Monoclinic Sc3Au2Zn2In2 from first principles

This crystal was derived from Sc3Au2Ga4 (C2/m) by replacing Ga by Zn, then replacing 50% of the Zn by Al in an ordered pattern, then replacing Al by In.

Method
r2SCAN: meta-GGA DFT, gave the structure
HSE06: hybrid DFT, relaxed for itself
PBEsol: plane-wave DFT, relaxed for itself
SevenNet-0: machine-learned potential, relaxed for itself

Computing times, on virtual CPUs of a shared AMD EPYC server
Method | k-points | One run
r2SCAN | 8×8×4 | 2.2 min on 1 CPU
PBEsol | 8×8×4 | 95 s on 1 CPU
r2SCAN+SOC | 8×8×4 | 2.7 min on 2 CPUs
HSE06 | 8×8×4 | 85 s on 8 CPUs
SevenNet-0 | n/a | under 1 s on 1 CPU
One run is the wall time to compute the 9-atom cell from scratch, at fixed geometry with those k-points, plus any analysis of its bands, orbitals and charges, which differs between methods.

HSE06 tends to make a metal's bands too wide and its moments too large, so a GGA is often nearer to measurement. The density of states is a broadened average over interpolated bands, and can be 20% or more from the value at the Fermi level itself.

Structure
The crystal is monoclinic (Cm). Its primitive cell in extended XYZ format, in Å:
9
Lattice="5.0808 -2.2693 -0.1664 5.0808 2.2693 -0.1664 -3.8671 0 7.6811" pbc="T T T"
Sc -3.76 0 7.608
Sc 2.092 0 2.495
Sc 4.124 0 4.995
In -0.855 0 3.166
In -0.672 0 7.366
Zn 7 0 4.221
Zn 6.969 0 0.002
Au 1.218 0 5.384
Au 5.196 0 1.838

Properties
Property | r2SCAN | HSE06 | PBEsol | SevenNet-0
Formation energy (eV/atom) | −0.596 | −0.577 | −0.558 | −0.551
Volume per atom (Å³) | 19.36 | 19.57 | 18.80 | 19.86
Bulk modulus (GPa) | 94 | n/a | 95 | 79
Density of states at E_F (states/eV per atom) | 0.51 | 0.35 | 0.65 | n/a
Shear modulus (GPa) | 46 | n/a | 45 | 16
Debye temperature from elasticity (K) | 287 | n/a | 283 | 172
Highest phonon at Γ (cm⁻¹) | n/a | n/a | 229 | 191

It has no band gap in r2SCAN, and the states at the Fermi level are mainly Sc d. It has none in HSE06 either.

Stability
At 0 K, PBEsol finds no imaginary vibration at the zone centre, though SevenNet-0 finds a vibration that is very soft or unstable.